Relaxed structures: MnFe2Ni3

Films of MnFe2Ni3 with (110) faces were cut to different thicknesses. Each has the bulk's composition, and bare surfaces. Indices refer to the conventional cell of the ordered crystal (Amm2). The in-plane lattice was held at the bulk's, and all atoms relaxed.

MnFe2Ni3 (Amm2), spin-polarized, relaxed in r2SCAN (doubtful):
{"group": "Amm2", "cell": {"a": 3.664, "b": 3.511, "c": 10.801}, "sites": [["Fe", "2b", 0.5, 0, 0.158], ["Fe", "2b", 0.5, 0, 0.8367], ["Mn", "2a", 0, 0, 0.3369], ["Ni", "2a", 0, 0, 0.0034], ["Ni", "2a", 0, 0, 0.6611], ["Ni", "2b", 0.5, 0, 0.504]]}

The (110) surface of MnFe2Ni3 (Amm2), 3.7 Å film, spin-polarized, relaxed in PBEsol:
18
Lattice="10.7783 0 0 0 4.9168 0 0 0 15.4577" pbc="T T F"
Mn 1.831 1.241 6.289
Ni 5.342 1.161 6.556
Ni 5.366 3.622 6.554
Fe 8.995 3.731 6.565
Ni 8.992 1.261 6.661
Fe 1.822 3.738 6.742
Ni 0.063 2.396 7.729
Ni 3.603 2.396 7.729
Mn 7.096 2.396 7.729
Fe 3.669 4.854 7.729
Fe 7.106 4.854 7.729
Ni 10.773 4.854 7.729
Fe 1.822 1.054 8.715
Ni 8.992 3.531 8.797
Fe 8.995 1.06 8.893
Ni 5.366 1.169 8.904
Ni 5.342 3.63 8.902
Mn 1.831 3.551 9.169

The (110) surface of MnFe2Ni3 (Amm2), 3.7 Å film, spin-polarized, relaxed in r2SCAN:
18
Lattice="10.8042 0 0 0 5.0737 0 0 0 15.4577" pbc="T T F"
Mn 1.772 1.145 6.252
Ni 5.361 1.206 6.55
Ni 5.387 3.745 6.546
Fe 9.093 3.825 6.519
Ni 8.988 1.261 6.694
Fe 1.815 3.697 6.784
Ni 0.009 2.472 7.729
Ni 3.656 2.472 7.729
Mn 7.115 2.472 7.729
Fe 3.717 5.009 7.729
Fe 7.121 5.009 7.729
Ni 10.789 5.009 7.729
Fe 1.815 1.247 8.673
Ni 8.988 3.684 8.763
Fe 9.093 1.119 8.939
Ni 5.387 1.2 8.912
Ni 5.361 3.738 8.908
Mn 1.772 3.8 9.205

The (110) surface of MnFe2Ni3 (Amm2), 4.9 Å film, spin-polarized, relaxed in PBEsol:
24
Lattice="10.7783 0 0 0 4.9168 0 0 0 16.6865" pbc="T T F"
Ni 5.262 1.13 6.539
Mn 1.835 1.245 6.456
Ni 5.265 3.613 6.548
Ni 9.04 1.262 6.583
Fe 9.052 3.743 6.584
Fe 1.866 3.721 6.663
Mn 7.105 2.367 7.521
Fe 7.099 4.818 7.557
Ni 0.058 2.447 7.672
Ni 0.055 4.901 7.667
Ni 3.606 2.356 7.751
Fe 3.649 4.83 7.798
Fe 9.038 1.16 8.889
Ni 8.995 3.633 8.935
Ni 5.445 1.088 9.02
Ni 5.447 3.542 9.014
Fe 1.71 1.171 9.13
Mn 1.716 3.622 9.166
Fe 7.255 2.268 10.024
Fe 3.663 2.247 10.103
Ni 10.655 2.376 10.139
Ni 3.651 4.727 10.103
Ni 10.651 4.859 10.148
Mn 7.224 4.744 10.23

The (110) surface of MnFe2Ni3 (Amm2), 4.9 Å film, spin-polarized, relaxed in r2SCAN:
24
Lattice="10.8042 0 0 0 5.0737 0 0 0 16.6865" pbc="T T F"
Mn 1.748 1.243 6.452
Ni 5.25 1.163 6.474
Ni 5.232 3.749 6.479
Ni 9.126 1.221 6.614
Fe 9.242 3.809 6.568
Fe 1.8 3.779 6.719
Mn 7.146 2.46 7.347
Fe 7.121 4.977 7.452
Ni 3.601 2.419 7.713
Ni 0.044 2.486 7.787
Ni 0.084 5.019 7.769
Fe 3.627 5.001 7.769
Ni 5.486 1.162 8.917
Fe 9.03 1.18 8.918
Ni 5.447 3.694 8.9
Ni 9.003 3.761 8.973
Fe 1.719 1.204 9.235
Mn 1.744 3.721 9.34
Fe 7.202 2.402 9.968
Fe 3.84 2.371 10.118
Ni 3.724 4.959 10.073
Ni 10.634 2.432 10.207
Mn 7.15 4.938 10.235
Ni 10.652 5.018 10.213

The (110) surface of MnFe2Ni3 (Amm2), 6.1 Å film, spin-polarized, relaxed in PBEsol:
30
Lattice="10.7783 0 0 0 4.9168 0 0 0 17.9153" pbc="T T F"
Mn 1.782 1.237 6.464
Ni 5.342 1.154 6.554
Ni 8.986 1.225 6.624
Ni 5.342 3.626 6.565
Fe 9.029 3.694 6.558
Fe 1.833 3.73 6.67
Fe 7.137 4.826 7.602
Ni 0.001 2.413 7.685
Ni 3.614 2.38 7.676
Mn 7.134 2.384 7.655
Ni 10.762 4.861 7.696
Fe 3.667 4.856 7.758
Fe 1.774 1.135 8.958
Ni 5.423 1.135 8.958
Fe 9.052 1.135 8.958
Mn 1.766 3.594 8.958
Ni 5.406 3.594 8.958
Ni 8.995 3.594 8.958
Fe 3.667 2.331 10.157
Ni 10.762 2.326 10.219
Ni 0.001 4.774 10.231
Ni 3.614 4.807 10.24
Fe 7.137 2.361 10.314
Mn 7.134 4.803 10.26
Fe 1.833 3.457 11.245
Ni 8.986 1.045 11.291
Ni 5.342 1.117 11.361
Fe 9.029 3.493 11.358
Ni 5.342 3.561 11.351
Mn 1.782 1.034 11.451

The (110) surface of MnFe2Ni3 (Amm2), 6.1 Å film, spin-polarized, relaxed in r2SCAN:
30
Lattice="10.8042 0 0 0 5.0737 0 0 0 17.9153" pbc="T T F"
Mn 1.775 1.274 6.363
Ni 5.368 1.216 6.526
Fe 1.801 3.82 6.519
Ni 5.347 3.764 6.532
Fe 9.116 3.819 6.525
Ni 8.984 1.242 6.637
Ni 3.629 2.452 7.628
Mn 7.149 2.519 7.647
Fe 7.123 5.033 7.564
Ni 0.005 2.486 7.651
Ni 0.001 5.03 7.662
Fe 3.677 5.029 7.709
Fe 1.784 1.171 8.958
Ni 5.416 1.171 8.958
Fe 9.096 1.171 8.958
Mn 1.771 3.708 8.958
Ni 5.365 3.708 8.958
Ni 9.073 3.708 8.958
Fe 3.677 2.388 10.206
Ni 0.001 2.386 10.253
Ni 0.005 4.931 10.264
Mn 7.149 4.897 10.268
Ni 3.629 4.964 10.288
Fe 7.123 2.383 10.352
Ni 8.984 1.101 11.278
Ni 5.368 1.127 11.389
Fe 1.801 3.596 11.396
Fe 9.116 3.598 11.39
Ni 5.347 3.653 11.383
Mn 1.775 1.069 11.552

The (110) surface of MnFe2Ni3 (Amm2), 7.4 Å film, spin-polarized, relaxed in PBEsol:
36
Lattice="10.7783 0 0 0 4.9168 0 0 0 19.1441" pbc="T T F"
Ni 5.367 1.156 6.548
Mn 1.785 1.254 6.481
Ni 5.365 3.626 6.557
Fe 9.003 3.69 6.578
Ni 8.968 1.227 6.661
Fe 1.821 3.751 6.695
Ni 3.628 2.384 7.663
Mn 7.119 2.382 7.698
Ni 10.777 2.415 7.702
Fe 7.127 4.825 7.654
Fe 3.683 4.856 7.723
Ni 10.75 4.876 7.71
Ni 9.002 3.62 8.936
Fe 1.797 1.127 8.953
Ni 5.391 1.123 8.969
Fe 9.044 1.165 9.001
Mn 1.773 3.592 8.987
Ni 5.382 3.586 8.966
Fe 3.655 2.303 10.143
Ni 0.002 2.345 10.175
Fe 7.187 2.341 10.191
Ni 3.613 4.765 10.208
Mn 7.162 4.793 10.157
Ni 10.771 4.799 10.179
Mn 1.73 1.086 11.446
Ni 5.388 1.054 11.443
Ni 5.361 3.509 11.434
Fe 9.072 3.529 11.421
Ni 9.017 1.084 11.481
Fe 1.738 3.56 11.49
Fe 7.21 4.634 12.449
Ni 3.579 2.241 12.483
Ni 10.757 2.312 12.597
Fe 3.614 4.695 12.566
Ni 10.754 4.759 12.588
Mn 7.174 2.214 12.663

The (110) surface of MnFe2Ni3 (Amm2), 7.4 Å film, spin-polarized, relaxed in r2SCAN:
36
Lattice="10.8042 0 0 0 5.0737 0 0 0 19.1441" pbc="T T F"
Mn 1.763 1.281 6.329
Ni 5.323 1.216 6.475
Ni 5.305 3.768 6.481
Fe 9.167 3.824 6.492
Ni 9.028 1.251 6.635
Fe 1.783 3.826 6.554
Mn 7.142 2.527 7.542
Fe 7.127 5.047 7.466
Ni 3.61 2.448 7.614
Ni 0.032 2.505 7.67
Ni 0.025 5.05 7.68
Fe 3.655 5.027 7.683
Ni 5.395 1.168 8.91
Ni 5.357 3.698 8.906
Ni 9.074 3.725 8.892
Fe 1.771 1.221 8.97
Fe 9.098 1.205 8.974
Mn 1.78 3.762 9.057
Mn 7.182 4.891 10.087
Fe 3.696 2.374 10.17
Fe 7.173 2.358 10.174
Ni 10.797 2.41 10.234
Ni 10.759 4.955 10.238
Ni 3.672 4.928 10.252
Ni 5.434 1.074 11.474
Ni 9.012 1.131 11.53
Ni 5.427 3.603 11.464
Fe 9.057 3.626 11.462
Mn 1.74 1.052 11.603
Fe 1.724 3.605 11.678
Ni 3.626 2.328 12.51
Fe 7.185 4.827 12.59
Ni 10.725 2.363 12.669
Fe 3.765 4.828 12.652
Ni 10.707 4.885 12.664
Mn 7.165 2.298 12.815
